Relaxed structures: Sr3Ag2

The amount of Ba in Sr3Ag2 was varied, by putting it in place of one Sr atom (14-fold site) in cells of 30 and 15 atoms. In each cell the atoms and the lattice relaxed.

Sr3Ag2 (R-3), relaxed in r2SCAN+D3(BJ) (our DFT code):
{"group": "R-3", "cell": {"a": 9.89, "c": 18.47}, "sites": [["Ag", "18f", 0.0249, 0.6023, 0.5623], ["Sr", "3a", 0, 0, 0], ["Sr", "6c", 0, 0, 0.2064], ["Sr", "18f", 0.0162, 0.2572, 0.5942]]}

Sr3Ag2 (R-3), relaxed in HSE06 (our DFT code):
{"group": "R-3", "cell": {"a": 10.131, "c": 18.767}, "sites": [["Ag", "18f", 0.0261, 0.6011, 0.562], ["Sr", "3a", 0, 0, 0], ["Sr", "6c", 0, 0, 0.2072], ["Sr", "18f", 0.0182, 0.2584, 0.5941]]}

Sr3Ag2 (R-3), relaxed in HISS (our DFT code):
{"group": "R-3", "cell": {"a": 10.175, "c": 18.824}, "sites": [["Ag", "18f", 0.026, 0.6004, 0.5617], ["Sr", "3a", 0, 0, 0], ["Sr", "6c", 0, 0, 0.2075], ["Sr", "18f", 0.0186, 0.2583, 0.5941]]}

Sr3Ag2 (R-3), relaxed in optB88-vdW (CP2K):
{"group": "R-3", "cell": {"a": 9.916, "c": 18.669}, "sites": [["Ag", "18f", 0.0247, 0.6062, 0.5644], ["Sr", "3a", 0, 0, 0], ["Sr", "6c", 0, 0, 0.2051], ["Sr", "18f", 0.0132, 0.2554, 0.5939]]}

Ba substituting for Sr (14-fold site) in Sr3Ag2 (R-3), 5.56% Ba, relaxed in r2SCAN (our DFT code):
{"group": "R-3", "cell": {"a": 9.994, "c": 37.392}, "sites": [["Ag", "18f", 0.0206, 0.6025, 0.7195], ["Ag", "18f", 0.026, 0.5999, 0.2192], ["Ba", "3a", 0, 0, 0], ["Sr", "3b", 0, 0, 0.5], ["Sr", "6c", 0, 0, 0.1036], ["Sr", "6c", 0, 0, 0.397], ["Sr", "18f", 0.0142, 0.256, 0.7033], ["Sr", "18f", 0.0189, 0.2598, 0.2026]]}

Ba substituting for Sr (14-fold site) in Sr3Ag2 (R-3), 5.56% Ba, relaxed in PBEsol (our DFT code):
{"group": "R-3", "cell": {"a": 9.823, "c": 36.729}, "sites": [["Ag", "18f", 0.0209, 0.604, 0.7192], ["Ag", "18f", 0.0257, 0.6018, 0.2189], ["Ba", "3a", 0, 0, 0], ["Sr", "3b", 0, 0, 0.5], ["Sr", "6c", 0, 0, 0.1033], ["Sr", "6c", 0, 0, 0.3972], ["Sr", "18f", 0.0129, 0.2559, 0.7032], ["Sr", "18f", 0.0168, 0.259, 0.2025]]}

Ba substituting for Sr (14-fold site) in Sr3Ag2 (R-3), 5.56% Ba, relaxed in r2SCAN+D3(BJ) (our DFT code):
{"group": "R-3", "cell": {"a": 9.883, "c": 37.155}, "sites": [["Ag", "18f", 0.02, 0.6039, 0.7193], ["Ag", "18f", 0.0251, 0.6015, 0.2189], ["Ba", "3a", 0, 0, 0], ["Sr", "3b", 0, 0, 0.5], ["Sr", "6c", 0, 0, 0.1035], ["Sr", "6c", 0, 0, 0.3971], ["Sr", "18f", 0.0119, 0.2536, 0.7033], ["Sr", "18f", 0.0163, 0.2573, 0.2026]]}

Ba substituting for Sr (14-fold site) in Sr3Ag2 (R-3), 5.56% Ba, relaxed in HSE06 (our DFT code):
{"group": "R-3", "cell": {"a": 10.115, "c": 37.839}, "sites": [["Ag", "18f", 0.0213, 0.6031, 0.7194], ["Ag", "18f", 0.0264, 0.6007, 0.219], ["Ba", "3a", 0, 0, 0], ["Sr", "3b", 0, 0, 0.5], ["Sr", "6c", 0, 0, 0.1039], ["Sr", "6c", 0, 0, 0.3969], ["Sr", "18f", 0.0136, 0.2551, 0.7033], ["Sr", "18f", 0.0181, 0.2587, 0.2026]]}

Ba substituting for Sr (14-fold site) in Sr3Ag2 (R-3), 5.56% Ba, relaxed in HISS (our DFT code):
{"group": "R-3", "cell": {"a": 10.157, "c": 37.97}, "sites": [["Ag", "18f", 0.0212, 0.4189, 0.7196], ["Ag", "18f", 0.0263, 0.4263, 0.2192], ["Ba", "3a", 0, 0, 0], ["Sr", "3b", 0, 0, 0.5], ["Sr", "6c", 0, 0, 0.104], ["Sr", "6c", 0, 0, 0.3968], ["Sr", "18f", 0.014, 0.7589, 0.7033], ["Sr", "18f", 0.0184, 0.7599, 0.2026]]}

Ba substituting for Sr (14-fold site) in Sr3Ag2 (R-3), 5.56% Ba, relaxed in optB88-vdW (CP2K):
{"group": "R-3", "cell": {"a": 9.928, "c": 37.503}, "sites": [["Ag", "18f", 0.0195, 0.4116, 0.7184], ["Ag", "18f", 0.0251, 0.4195, 0.2178], ["Ba", "3a", 0, 0, 0], ["Sr", "3b", 0, 0, 0.5], ["Sr", "6c", 0, 0, 0.103], ["Sr", "6c", 0, 0, 0.3977], ["Sr", "18f", 0.0095, 0.7572, 0.7035], ["Sr", "18f", 0.0134, 0.7579, 0.2027]]}

Ba substituting for Sr (14-fold site) in Sr3Ag2 (R-3), 11.1% Ba, relaxed in r2SCAN (our DFT code):
{"group": "R-3", "cell": {"a": 10.013, "c": 18.721}, "sites": [["Ag", "18f", 0.021, 0.6015, 0.5605], ["Ba", "3a", 0, 0, 0], ["Sr", "6c", 0, 0, 0.2075], ["Sr", "18f", 0.0143, 0.2554, 0.5938]]}

Ba substituting for Sr (14-fold site) in Sr3Ag2 (R-3), 11.1% Ba, relaxed in PBEsol (our DFT code):
{"group": "R-3", "cell": {"a": 9.833, "c": 18.394}, "sites": [["Ag", "18f", 0.0211, 0.6031, 0.5611], ["Ba", "3a", 0, 0, 0], ["Sr", "6c", 0, 0, 0.2064], ["Sr", "18f", 0.0133, 0.2555, 0.594]]}

Ba substituting for Sr (14-fold site) in Sr3Ag2 (R-3), 11.1% Ba, relaxed in r2SCAN+D3(BJ) (our DFT code):
{"group": "R-3", "cell": {"a": 9.898, "c": 18.614}, "sites": [["Ag", "18f", 0.0202, 0.6031, 0.5609], ["Ba", "3a", 0, 0, 0], ["Sr", "6c", 0, 0, 0.2071], ["Sr", "18f", 0.0121, 0.2532, 0.5939]]}

Ba substituting for Sr (14-fold site) in Sr3Ag2 (R-3), 11.1% Ba, relaxed in HSE06 (our DFT code):
{"group": "R-3", "cell": {"a": 10.15, "c": 18.908}, "sites": [["Ag", "18f", 0.0219, 0.6019, 0.5607], ["Ba", "3a", 0, 0, 0], ["Sr", "6c", 0, 0, 0.2082], ["Sr", "18f", 0.0141, 0.2545, 0.5937]]}

Ba substituting for Sr (14-fold site) in Sr3Ag2 (R-3), 11.1% Ba, relaxed in HISS (our DFT code):
{"group": "R-3", "cell": {"a": 10.195, "c": 18.963}, "sites": [["Ag", "18f", 0.0219, 0.601, 0.5603], ["Ba", "3a", 0, 0, 0], ["Sr", "6c", 0, 0, 0.2087], ["Sr", "18f", 0.0146, 0.2545, 0.5937]]}

Ba substituting for Sr (14-fold site) in Sr3Ag2 (R-3), 11.1% Ba, relaxed in optB88-vdW (CP2K):
{"group": "R-3", "cell": {"a": 9.949, "c": 18.789}, "sites": [["Ag", "18f", 0.0197, 0.6072, 0.563], ["Ba", "3a", 0, 0, 0], ["Sr", "6c", 0, 0, 0.206], ["Sr", "18f", 0.0097, 0.2517, 0.5936]]}
